Crystal record: NbZr5N6 (P4/mmm)

NbZr5N6 was modelled from HfZr5N6 (P4/mmm; itself made from ZrN by substitution) by replacing Hf by Nb.

Method
The geometry is from PBEsol (our DFT code, 420 eV cutoff) under symmetry constraints. Values from the hybrid HSE06 (our DFT code), r2SCAN (our DFT code) and LDA (VASP) follow a separate relaxation.

Computing times, on virtual CPUs of a shared AMD EPYC server
Method | k-points | One run
PBEsol (our DFT code) | 10×10×3 | 35 s on 1 CPU
LDA (VASP) | 10×10×3 | not given
r2SCAN (our DFT code) | 10×10×3 | 68 s on 1 CPU
HSE06 (our DFT code) | 10×10×3 | 55 s on 6 CPUs
HSE03+SOC (our DFT code) | 10×10×3 | 2.6 min on 16 CPUs
PBEsol+DMFT (w2dynamics) | 12×12×4 | not given
One run is the wall time to compute the 12-atom cell from scratch, at fixed geometry with those k-points, plus any analysis of its bands, orbitals and charges, which differs between methods. DMFT's k-points and times are for primitive cells, which can have fewer atoms, and one run covers its bands and all the iterations of its loop.

HSE06 tends to make a metal's bands too wide and its moments too large, so a GGA is often nearer to measurement. The density of states is a broadened average over interpolated bands, and can be 20% or more from the value at the Fermi level itself.

Structure
The crystal is tetragonal (P4/mmm). Its primitive cell in POSCAR format:
NbZr5N6
1.0
3.1974 0 0
0 3.1974 0
0 0 13.585
N Zr Nb
6 5 1
Direct
0 0 0.8347
0.5 0.5 0
0 0 0.1653
0.5 0.5 0.3311
0 0 0.5
0.5 0.5 0.6689
0.5 0.5 0.1614
0 0 0.3323
0.5 0.5 0.5
0 0 0.6677
0.5 0.5 0.8386
0 0 0

Properties
Property | Method and value
Formation energy (eV/atom) | PBEsol gives −1.804, HSE06 gives −1.715, r2SCAN gives −1.806, LDA gives −2.047
Volume per atom (Å³) | PBEsol gives 11.57, HSE06 gives 11.65, r2SCAN gives 11.84, LDA gives 11.44
Bulk modulus (GPa) | PBEsol gives 277
Density of states within 0.4 eV of E_F (states/eV per atom) | PBEsol gives 0.35, HSE06 gives 0.29, r2SCAN gives 0.35, LDA gives 0.35
Shear modulus (GPa) | PBEsol gives 157
Debye temperature from elasticity (K) | PBEsol gives 667
Highest phonon at Γ (cm⁻¹) | PBEsol gives 597

It has no band gap in PBEsol, and the states at the Fermi level are mainly Zr d and Nb d. It has none in HSE06 or HSE03+SOC either. Dynamical mean-field theory (PBEsol+DMFT in w2dynamics; U = 3.1 eV and J = 0.48 eV on Nb d; a static U of 6 eV on N p) describes the paramagnet at 600 K. Such results depend on U and J, and some true Mott insulators stay metals. The paramagnet is a Fermi liquid. It has a mass enhancement of 1.0 and no large unscreened d moment.

Stability
At 0 K, PBEsol finds an imaginary vibration in a supercell of 384 atoms, which may only come from too few k-points.